Relaxed structures: Cd3Zn3Se5Te

One point defect at a time was put into Cd3Zn3Se5Te: Te-on-Se antisite (site 2 of 5); Se vacancy (site 5 of 5); Cd vacancy (site 2 of 3). The perfect cell has 36 atoms. Its lattice was held, and the atoms relaxed.

A neutral Te-on-Se antisite (site 2 of 5) in Cd3Zn3Se5Te (Cm), 36-atom cell, relaxed in r2SCAN:
36
Lattice="-7.0322 6.3306 -0.0012 7.0322 6.3306 0.0012 5.1219 0 -10.7732" pbc="T T T"
Cd 5.029 4.117 -10.723
Cd 5.029 8.544 -10.723
Se 2.419 4.205 -10.352
Se 9.525 6.331 -10.351
Se 2.419 8.456 -10.352
Zn 8.927 4.23 -9.101
Zn 1.907 6.331 -9.103
Zn 8.927 8.432 -9.101
Se 6.552 4.217 -8.589
Se -0.473 6.331 -8.607
Se 6.552 8.444 -8.589
Cd -1.143 4.224 -7.199
Cd 5.881 6.331 -7.198
Cd -1.143 8.438 -7.199
Te 3.128 2.106 -6.723
Te 3.128 6.331 -6.725
Te 3.128 10.555 -6.723
Zn -4.526 6.331 -5.253
Zn 2.55 4.222 -5.246
Zn 2.55 8.439 -5.246
Se 0.126 4.219 -4.922
Se 7.126 6.331 -4.9
Se 0.126 8.442 -4.922
Cd -0.804 6.331 -3.673
Cd 6.342 4.203 -3.576
Cd 6.342 8.458 -3.576
Se 3.748 4.204 -3.065
Se -3.366 6.331 -3.061
Se 3.748 8.457 -3.065
Zn 3.174 2.117 -1.784
Zn 3.301 6.331 -1.805
Zn 3.174 10.544 -1.784
Se 0.756 2.092 -1.38
Te 0.733 6.331 -1.373
Se 0.756 10.569 -1.38
Cd 7.015 6.331 -0.011

A neutral Te-on-Se antisite (site 2 of 5) in Cd3Zn3Se5Te (Cm), 36-atom cell, relaxed in PBEsol:
36
Lattice="-6.9763 6.2861 -0.0021 6.9763 6.2861 0.0021 5.0797 0 -10.6935" pbc="T T T"
Cd 4.989 4.09 -10.647
Cd 4.989 8.482 -10.647
Se 2.4 4.176 -10.274
Se 9.45 6.286 -10.271
Se 2.4 8.396 -10.274
Zn 8.858 4.201 -9.033
Zn 1.894 6.286 -9.036
Zn 8.858 8.372 -9.033
Se 6.493 4.188 -8.524
Se -0.474 6.286 -8.541
Se 6.493 8.384 -8.524
Cd -1.14 4.193 -7.146
Cd 5.827 6.286 -7.144
Cd -1.14 8.379 -7.146
Te 3.1 2.092 -6.673
Te 3.1 6.286 -6.675
Te 3.1 10.48 -6.673
Zn 2.532 4.193 -5.207
Zn -4.488 6.286 -5.216
Zn 2.532 8.379 -5.207
Se 0.12 4.191 -4.886
Se 7.064 6.286 -4.865
Se 0.12 8.382 -4.886
Cd 6.292 4.174 -3.55
Cd -0.797 6.286 -3.643
Cd 6.292 8.399 -3.55
Se 3.72 4.175 -3.042
Se -3.339 6.286 -3.039
Se 3.72 8.397 -3.042
Zn 3.154 2.103 -1.772
Zn 3.283 6.286 -1.793
Zn 3.154 10.469 -1.772
Se 0.747 2.077 -1.37
Te 0.729 6.286 -1.364
Se 0.747 10.495 -1.37
Cd 6.96 6.286 -0.009

A neutral Se vacancy (site 5 of 5) in Cd3Zn3Se5Te (Cm), 36-atom cell, relaxed in r2SCAN:
35
Lattice="-7.0322 6.3306 -0.0012 7.0322 6.3306 0.0012 5.1219 0 -10.7732" pbc="T T T"
Se 2.448 4.201 -10.382
Se 2.448 8.46 -10.382
Se 9.519 6.331 -10.311
Cd -1.74 6.331 -10.161
Zn 2.376 6.331 -9.223
Zn 8.87 4.259 -9.041
Zn 8.87 8.402 -9.041
Se 6.492 4.056 -8.532
Se 6.492 8.605 -8.532
Cd -1.121 4.791 -7.534
Cd -1.121 7.87 -7.534
Cd 5.918 6.331 -7.228
Te 3.175 2.092 -6.732
Te 3.107 6.331 -6.717
Te 3.175 10.569 -6.732
Zn 2.502 0 -5.26
Zn 2.478 4.179 -5.246
Zn 2.478 8.482 -5.246
Se 0.027 4.236 -5.069
Se 0.027 8.425 -5.069
Se 7.104 6.331 -4.881
Cd 6.298 4.181 -3.559
Cd -0.67 6.331 -3.611
Cd 6.298 8.48 -3.559
Se -3.314 6.331 -3.07
Se 3.663 4.202 -3.04
Se 3.663 8.459 -3.04
Zn 3.092 2.07 -1.791
Zn 3.092 10.591 -1.791
Zn 3.192 6.331 -1.742
Se 0.744 6.331 -1.361
Se 0.685 1.96 -1.268
Se 0.685 10.702 -1.268
Cd 0.017 4.175 -0.022
Cd 0.017 8.486 -0.022

A neutral Se vacancy (site 5 of 5) in Cd3Zn3Se5Te (Cm), 36-atom cell, relaxed in PBEsol:
35
Lattice="-6.9763 6.2861 -0.0021 6.9763 6.2861 0.0021 5.0797 0 -10.6935" pbc="T T T"
Se 2.428 4.164 -10.304
Se 2.428 8.408 -10.304
Se 9.449 6.286 -10.23
Cd -1.73 6.286 -10.082
Zn 2.328 6.286 -9.146
Zn 8.798 4.226 -8.975
Zn 8.798 8.346 -8.975
Se 6.432 4.023 -8.462
Se 6.432 8.55 -8.462
Cd -1.115 4.766 -7.486
Cd -1.115 7.806 -7.486
Cd 5.86 6.286 -7.176
Te 3.155 2.076 -6.685
Te 3.08 6.286 -6.659
Te 3.155 10.496 -6.685
Zn 2.464 4.148 -5.207
Zn -4.488 6.286 -5.223
Zn 2.464 8.424 -5.207
Se 0.023 4.205 -5.042
Se 0.023 8.368 -5.042
Se 7.047 6.286 -4.847
Cd -0.655 6.286 -3.589
Cd 6.25 4.151 -3.535
Cd 6.25 8.421 -3.535
Se 3.638 4.171 -3.016
Se -3.279 6.286 -3.049
Se 3.638 8.401 -3.016
Zn 3.07 2.055 -1.776
Zn 3.07 10.517 -1.776
Zn 3.174 6.286 -1.729
Se 0.674 1.941 -1.256
Se 0.737 6.286 -1.35
Se 0.674 10.631 -1.256
Cd 0.014 4.147 -0.019
Cd 0.014 8.425 -0.019

A neutral Cd vacancy (site 2 of 3) in Cd3Zn3Se5Te (Cm), 36-atom cell, relaxed in r2SCAN:
35
Lattice="-7.0322 6.3306 -0.0012 7.0322 6.3306 0.0012 5.1219 0 -10.7732" pbc="T T T"
Cd -1.894 6.324 -10.684
Cd 5.138 8.448 -10.683
Se 2.453 4.22 -10.364
Se 9.486 6.343 -10.354
Se 2.454 8.429 -10.355
Zn 8.989 4.22 -9.075
Zn 1.783 6.324 -9.105
Zn 8.815 8.447 -9.104
Se 6.578 4.22 -8.576
Se -0.543 6.095 -8.467
Se 6.489 8.677 -8.466
Cd 5.934 6.437 -7.272
Cd -1.098 8.334 -7.273
Te 3.325 10.551 -6.763
Te 3.138 2.118 -6.736
Te 3.138 6.323 -6.736
Zn -4.476 6.278 -5.253
Zn 2.557 8.494 -5.252
Se -0.02 4.22 -5.157
Zn 2.394 4.22 -5.209
Se 7.155 6.325 -4.922
Se 0.123 8.447 -4.923
Cd -0.655 2.202 -3.631
Cd 6.295 4.22 -3.572
Cd -0.655 6.239 -3.631
Se 3.677 4.22 -3.06
Se -3.29 6.331 -3.06
Se 3.742 8.441 -3.059
Zn 3.167 2.101 -1.771
Zn 3.167 6.34 -1.771
Zn 3.163 10.551 -1.784
Se 0.738 2.094 -1.37
Se 0.738 6.347 -1.37
Se 0.729 10.551 -1.374
Cd -0.026 4.22 -0.005

A neutral Cd vacancy (site 2 of 3) in Cd3Zn3Se5Te (Cm), 36-atom cell, relaxed in PBEsol:
35
Lattice="-6.9763 6.2861 -0.0021 6.9763 6.2861 0.0021 5.0797 0 -10.6935" pbc="T T T"
Cd -1.88 6.283 -10.594
Cd 5.096 8.384 -10.592
Se 2.429 4.191 -10.28
Se 9.408 6.302 -10.268
Se 2.432 8.366 -10.27
Zn 1.756 6.279 -9.029
Zn 8.732 8.388 -9.027
Zn 1.951 10.477 -8.994
Se 6.522 4.191 -8.508
Se -0.562 6.015 -8.375
Se 6.414 8.652 -8.373
Cd 5.88 6.397 -7.225
Cd -1.096 8.271 -7.227
Te 3.108 2.106 -6.687
Te 3.108 6.276 -6.687
Te 3.353 10.477 -6.724
Se -0.045 4.191 -5.169
Zn 2.367 4.191 -5.169
Zn 2.546 8.445 -5.225
Zn 2.546 12.509 -5.225
Se 7.098 6.281 -4.892
Se 0.122 8.387 -4.894
Cd -0.641 2.196 -3.614
Cd -0.641 6.185 -3.614
Cd 6.248 4.191 -3.547
Se 3.648 4.191 -3.04
Se -3.256 6.284 -3.043
Se 3.72 8.383 -3.04
Zn 3.146 2.084 -1.758
Zn 3.146 6.298 -1.758
Zn 3.14 10.477 -1.772
Se 0.727 2.077 -1.361
Se 0.727 6.305 -1.361
Se 0.716 10.477 -1.358
Cd -0.026 4.191 -0.003
